Relaxed structures: W4Mo2C3Si3

In W4Mo2C3Si3, every Mo atom was replaced by Ti or Nb. Each began in the structure of W4Mo2C3Si3, and the atoms and the lattice relaxed within its symmetry.

W4Mo2C3Si3 (P3m1), relaxed in PBEsol (our DFT code):
{"group": "P3m1", "cell": {"a": 2.94, "c": 19.724}, "sites": [["C", "1c", "2/3", "1/3", 0.4402], ["C", "1c", "2/3", "1/3", 0.5833], ["C", "1c", "2/3", "1/3", 0.7266], ["Mo", "1a", 0, 0, 0.5118], ["Mo", "1a", 0, 0, 0.9877], ["Si", "1c", "2/3", "1/3", 0.0823], ["Si", "1c", "2/3", "1/3", 0.2726], ["Si", "1c", "2/3", "1/3", 0.8953], ["W", "1a", 0, 0, 0.1789], ["W", "1a", 0, 0, 0.3705], ["W", "1a", 0, 0, 0.6544], ["W", "1a", 0, 0, 0.7965]]}

W4Mo2C3Si3 (P3m1), relaxed in LDA (VASP):
{"group": "P3m1", "cell": {"a": 2.934, "c": 19.622}, "sites": [["C", "1c", "2/3", "1/3", 0.4401], ["C", "1c", "2/3", "1/3", 0.5832], ["C", "1c", "2/3", "1/3", 0.7268], ["Mo", "1a", 0, 0, 0.5117], ["Mo", "1a", 0, 0, 0.9878], ["Si", "1c", "2/3", "1/3", 0.0823], ["Si", "1c", "2/3", "1/3", 0.2723], ["Si", "1c", "2/3", "1/3", 0.8956], ["W", "1a", 0, 0, 0.1787], ["W", "1a", 0, 0, 0.3701], ["W", "1a", 0, 0, 0.6545], ["W", "1a", 0, 0, 0.7969]]}

W4Mo2C3Si3 (P3m1), relaxed in r2SCAN+SOC (our DFT code):
{"group": "P3m1", "cell": {"a": 2.971, "c": 19.548}, "sites": [["C", "1c", "2/3", "1/3", 0.4385], ["C", "1c", "2/3", "1/3", 0.5836], ["C", "1c", "2/3", "1/3", 0.7282], ["Mo", "1a", 0, 0, 0.511], ["Mo", "1a", 0, 0, 0.9888], ["Si", "1c", "2/3", "1/3", 0.0822], ["Si", "1c", "2/3", "1/3", 0.2708], ["Si", "1c", "2/3", "1/3", 0.8971], ["W", "1a", 0, 0, 0.1778], ["W", "1a", 0, 0, 0.368], ["W", "1a", 0, 0, 0.6553], ["W", "1a", 0, 0, 0.7989]]}

W4Mo2C3Si3 (P3m1), relaxed in TM (VASP):
{"group": "P3m1", "cell": {"a": 2.946, "c": 19.768}, "sites": [["C", "1c", "2/3", "1/3", 0.4398], ["C", "1c", "2/3", "1/3", 0.5834], ["C", "1c", "2/3", "1/3", 0.7269], ["Mo", "1a", 0, 0, 0.5116], ["Mo", "1a", 0, 0, 0.9879], ["Si", "1c", "2/3", "1/3", 0.0825], ["Si", "1c", "2/3", "1/3", 0.2723], ["Si", "1c", "2/3", "1/3", 0.8955], ["W", "1a", 0, 0, 0.1788], ["W", "1a", 0, 0, 0.3698], ["W", "1a", 0, 0, 0.6546], ["W", "1a", 0, 0, 0.7971]]}

W4Mo2C3Si3 (P3m1), relaxed in HSE06 (our DFT code):
{"group": "P3m1", "cell": {"a": 2.963, "c": 19.418}, "sites": [["C", "1c", "2/3", "1/3", 0.4385], ["C", "1c", "2/3", "1/3", 0.5834], ["C", "1c", "2/3", "1/3", 0.7286], ["Mo", "1a", 0, 0, 0.5109], ["Mo", "1a", 0, 0, 0.9891], ["Si", "1c", "2/3", "1/3", 0.0816], ["Si", "1c", "2/3", "1/3", 0.2701], ["Si", "1c", "2/3", "1/3", 0.8983], ["W", "1a", 0, 0, 0.1772], ["W", "1a", 0, 0, 0.3678], ["W", "1a", 0, 0, 0.6553], ["W", "1a", 0, 0, 0.7992]]}

W4Ti2C3Si3 (P3m1), relaxed in PBEsol (our DFT code):
{"group": "P3m1", "cell": {"a": 2.935, "c": 20.026}, "sites": [["C", "1c", "2/3", "1/3", 0.4395], ["C", "1c", "2/3", "1/3", 0.584], ["C", "1c", "2/3", "1/3", 0.7233], ["Si", "1c", "2/3", "1/3", 0.0876], ["Si", "1c", "2/3", "1/3", 0.2758], ["Si", "1c", "2/3", "1/3", 0.8905], ["Ti", "1a", 0, 0, 0.5118], ["Ti", "1a", 0, 0, 0.9887], ["W", "1a", 0, 0, 0.1835], ["W", "1a", 0, 0, 0.3743], ["W", "1a", 0, 0, 0.6501], ["W", "1a", 0, 0, 0.7909]]}

W4Ti2C3Si3 (P3m1), relaxed in LDA (VASP):
{"group": "P3m1", "cell": {"a": 2.924, "c": 19.922}, "sites": [["C", "1c", "2/3", "1/3", 0.4397], ["C", "1c", "2/3", "1/3", 0.5837], ["C", "1c", "2/3", "1/3", 0.7234], ["Si", "1c", "2/3", "1/3", 0.0873], ["Si", "1c", "2/3", "1/3", 0.2756], ["Si", "1c", "2/3", "1/3", 0.891], ["Ti", "1a", 0, 0, 0.5117], ["Ti", "1a", 0, 0, 0.9888], ["W", "1a", 0, 0, 0.1833], ["W", "1a", 0, 0, 0.3743], ["W", "1a", 0, 0, 0.6501], ["W", "1a", 0, 0, 0.7912]]}

W4Ti2C3Si3 (P3m1), relaxed in HSE06 (our DFT code):
{"group": "P3m1", "cell": {"a": 2.943, "c": 19.969}, "sites": [["C", "1c", "2/3", "1/3", 0.439], ["C", "1c", "2/3", "1/3", 0.5838], ["C", "1c", "2/3", "1/3", 0.7236], ["Si", "1c", "2/3", "1/3", 0.0882], ["Si", "1c", "2/3", "1/3", 0.2752], ["Si", "1c", "2/3", "1/3", 0.8905], ["Ti", "1a", 0, 0, 0.5116], ["Ti", "1a", 0, 0, 0.989], ["W", "1a", 0, 0, 0.184], ["W", "1a", 0, 0, 0.3739], ["W", "1a", 0, 0, 0.6501], ["W", "1a", 0, 0, 0.791]]}

W4Nb2C3Si3 (P3m1), relaxed in PBEsol (our DFT code):
{"group": "P3m1", "cell": {"a": 2.976, "c": 19.936}, "sites": [["C", "1c", "2/3", "1/3", 0.4358], ["C", "1c", "2/3", "1/3", 0.5868], ["C", "1c", "2/3", "1/3", 0.7264], ["Nb", "1a", 0, 0, 0.5117], ["Nb", "1a", 0, 0, 0.9881], ["Si", "1c", "2/3", "1/3", 0.0877], ["Si", "1c", "2/3", "1/3", 0.2729], ["Si", "1c", "2/3", "1/3", 0.8907], ["W", "1a", 0, 0, 0.1819], ["W", "1a", 0, 0, 0.3695], ["W", "1a", 0, 0, 0.6543], ["W", "1a", 0, 0, 0.7943]]}

W4Nb2C3Si3 (P3m1), relaxed in LDA (VASP):
{"group": "P3m1", "cell": {"a": 2.969, "c": 19.822}, "sites": [["C", "1c", "2/3", "1/3", 0.4357], ["C", "1c", "2/3", "1/3", 0.5867], ["C", "1c", "2/3", "1/3", 0.7267], ["Nb", "1a", 0, 0, 0.5117], ["Nb", "1a", 0, 0, 0.9881], ["Si", "1c", "2/3", "1/3", 0.0874], ["Si", "1c", "2/3", "1/3", 0.2726], ["Si", "1c", "2/3", "1/3", 0.891], ["W", "1a", 0, 0, 0.1816], ["W", "1a", 0, 0, 0.3692], ["W", "1a", 0, 0, 0.6544], ["W", "1a", 0, 0, 0.7948]]}

W4Nb2C3Si3 (P3m1), relaxed in r2SCAN+SOC (our DFT code):
{"group": "P3m1", "cell": {"a": 2.998, "c": 19.904}, "sites": [["C", "1c", "2/3", "1/3", 0.4344], ["C", "1c", "2/3", "1/3", 0.5873], ["C", "1c", "2/3", "1/3", 0.7273], ["Nb", "1a", 0, 0, 0.5115], ["Nb", "1a", 0, 0, 0.9884], ["Si", "1c", "2/3", "1/3", 0.0879], ["Si", "1c", "2/3", "1/3", 0.272], ["Si", "1c", "2/3", "1/3", 0.8911], ["W", "1a", 0, 0, 0.1817], ["W", "1a", 0, 0, 0.3681], ["W", "1a", 0, 0, 0.6547], ["W", "1a", 0, 0, 0.7955]]}

W4Nb2C3Si3 (P3m1), relaxed in TM (VASP):
{"group": "P3m1", "cell": {"a": 2.98, "c": 19.985}, "sites": [["C", "1c", "2/3", "1/3", 0.4355], ["C", "1c", "2/3", "1/3", 0.5868], ["C", "1c", "2/3", "1/3", 0.7267], ["Nb", "1a", 0, 0, 0.5116], ["Nb", "1a", 0, 0, 0.9883], ["Si", "1c", "2/3", "1/3", 0.0877], ["Si", "1c", "2/3", "1/3", 0.2726], ["Si", "1c", "2/3", "1/3", 0.8909], ["W", "1a", 0, 0, 0.1817], ["W", "1a", 0, 0, 0.3689], ["W", "1a", 0, 0, 0.6545], ["W", "1a", 0, 0, 0.7949]]}

W4Nb2C3Si3 (P3m1), relaxed in HSE06 (our DFT code):
{"group": "P3m1", "cell": {"a": 2.987, "c": 19.834}, "sites": [["C", "1c", "2/3", "1/3", 0.4344], ["C", "1c", "2/3", "1/3", 0.5876], ["C", "1c", "2/3", "1/3", 0.7278], ["Nb", "1a", 0, 0, 0.5118], ["Nb", "1a", 0, 0, 0.9881], ["Si", "1c", "2/3", "1/3", 0.0873], ["Si", "1c", "2/3", "1/3", 0.2713], ["Si", "1c", "2/3", "1/3", 0.8917], ["W", "1a", 0, 0, 0.1812], ["W", "1a", 0, 0, 0.3683], ["W", "1a", 0, 0, 0.6549], ["W", "1a", 0, 0, 0.7956]]}
